Relaxed structures: AlB2N3

Biaxial strain was applied to AlB2N3 in the (100) plane. Positive strain is tensile. Indices refer to the conventional cell of the ordered crystal (I-4m2). On the cubic axes of the simpler crystal in which B and Al aren't told apart, (100) is of the type {110}. The atoms and the rest of the lattice relaxed, so that the only stress is the imposed one.

AlB2N3 (I-4m2), relaxed in PBEsol (Quantum ESPRESSO):
{"group": "I-4m2", "cell": {"a": 2.707, "c": 11.919}, "sites": [["Al", "2b", 0, 0, 0.5], ["B", "4e", 0, 0, 0.1758], ["N", "2c", 0, 0.5, 0.25], ["N", "4f", 0, 0.5, 0.6032]]}

AlB2N3 (I-4m2), relaxed in LDA (VASP):
{"group": "I-4m2", "cell": {"a": 2.69, "c": 11.844}, "sites": [["Al", "2b", 0, 0, 0.5], ["B", "4e", 0, 0, 0.1758], ["N", "2c", 0, 0.5, 0.25], ["N", "4f", 0, 0.5, 0.6032]]}

AlB2N3 (I-4m2), -1% biaxial strain in the (100) plane, relaxed in PBEsol (Quantum ESPRESSO):
{"group": "Imm2", "cell": {"a": 2.68, "b": 2.716, "c": 11.799}, "sites": [["Al", "2a", 0, 0, 0.4997], ["B", "2a", 0, 0, 0.1758], ["B", "2a", 0, 0, 0.8241], ["N", "2b", 0, 0.5, 0.1034], ["N", "2b", 0, 0.5, 0.3969], ["N", "2b", 0, 0.5, 0.75]]}

AlB2N3 (I-4m2), -1% biaxial strain in the (100) plane, relaxed in LDA (VASP):
{"group": "Imm2", "cell": {"a": 2.663, "b": 2.699, "c": 11.725}, "sites": [["Al", "2b", 0, 0.5, 0.4997], ["B", "2b", 0, 0.5, 0.1758], ["B", "2b", 0, 0.5, 0.8241], ["N", "2a", 0, 0, 0.1034], ["N", "2a", 0, 0, 0.3969], ["N", "2a", 0, 0, 0.75]]}

AlB2N3 (I-4m2), -0.5% biaxial strain in the (100) plane, relaxed in PBEsol (Quantum ESPRESSO):
{"group": "Imm2", "cell": {"a": 2.694, "b": 2.712, "c": 11.859}, "sites": [["Al", "2a", 0, 0, 0.4999], ["B", "2a", 0, 0, 0.1758], ["B", "2a", 0, 0, 0.8242], ["N", "2b", 0, 0.5, 0.1033], ["N", "2b", 0, 0.5, 0.3968], ["N", "2b", 0, 0.5, 0.75]]}

AlB2N3 (I-4m2), -0.5% biaxial strain in the (100) plane, relaxed in LDA (VASP):
{"group": "Imm2", "cell": {"a": 2.676, "b": 2.694, "c": 11.784}, "sites": [["Al", "2a", 0, 0, 0.4999], ["B", "2a", 0, 0, 0.1759], ["B", "2a", 0, 0, 0.8241], ["N", "2b", 0, 0.5, 0.1033], ["N", "2b", 0, 0.5, 0.3968], ["N", "2b", 0, 0.5, 0.75]]}

AlB2N3 (I-4m2), +0.5% biaxial strain in the (100) plane, relaxed in PBEsol (Quantum ESPRESSO):
{"group": "Imm2", "cell": {"a": 2.703, "b": 2.721, "c": 11.978}, "sites": [["Al", "2a", 0, 0, 0.4999], ["B", "2a", 0, 0, 0.1758], ["B", "2a", 0, 0, 0.8242], ["N", "2b", 0, 0.5, 0.1032], ["N", "2b", 0, 0.5, 0.3969], ["N", "2b", 0, 0.5, 0.75]]}

AlB2N3 (I-4m2), +0.5% biaxial strain in the (100) plane, relaxed in LDA (VASP):
{"group": "Imm2", "cell": {"a": 2.686, "b": 2.703, "c": 11.903}, "sites": [["Al", "2a", 0, 0, 0.4999], ["B", "2a", 0, 0, 0.1758], ["B", "2a", 0, 0, 0.8242], ["N", "2b", 0, 0.5, 0.1032], ["N", "2b", 0, 0.5, 0.3969], ["N", "2b", 0, 0.5, 0.75]]}

AlB2N3 (I-4m2), +1% biaxial strain in the (100) plane, relaxed in PBEsol (Quantum ESPRESSO):
{"group": "Imm2", "cell": {"a": 2.699, "b": 2.734, "c": 12.038}, "sites": [["Al", "2a", 0, 0, 0.4998], ["B", "2a", 0, 0, 0.1758], ["B", "2a", 0, 0, 0.8242], ["N", "2b", 0, 0.5, 0.1032], ["N", "2b", 0, 0.5, 0.397], ["N", "2b", 0, 0.5, 0.75]]}

AlB2N3 (I-4m2), +1% biaxial strain in the (100) plane, relaxed in LDA (VASP):
{"group": "Imm2", "cell": {"a": 2.682, "b": 2.717, "c": 11.962}, "sites": [["Al", "2a", 0, 0, 0.4998], ["B", "2a", 0, 0, 0.1758], ["B", "2a", 0, 0, 0.8242], ["N", "2b", 0, 0.5, 0.1032], ["N", "2b", 0, 0.5, 0.397], ["N", "2b", 0, 0.5, 0.75]]}

AlB2N3 (I-4m2), +1% biaxial strain in the (100) plane, other dimensions held, relaxed in PBEsol (Quantum ESPRESSO):
{"group": "Imm2", "cell": {"a": 2.707, "b": 2.734, "c": 12.038}, "sites": [["Al", "2b", 0, 0.5, 0.4998], ["B", "2b", 0, 0.5, 0.1758], ["B", "2b", 0, 0.5, 0.8242], ["N", "2a", 0, 0, 0.1032], ["N", "2a", 0, 0, 0.397], ["N", "2a", 0, 0, 0.75]]}

AlB2N3 (I-4m2), +1% biaxial strain in the (100) plane, other dimensions held, relaxed in LDA (VASP):
{"group": "Imm2", "cell": {"a": 2.69, "b": 2.717, "c": 11.962}, "sites": [["Al", "2a", 0, 0, 0.4998], ["B", "2a", 0, 0, 0.1758], ["B", "2a", 0, 0, 0.8242], ["N", "2b", 0, 0.5, 0.1032], ["N", "2b", 0, 0.5, 0.397], ["N", "2b", 0, 0.5, 0.75]]}
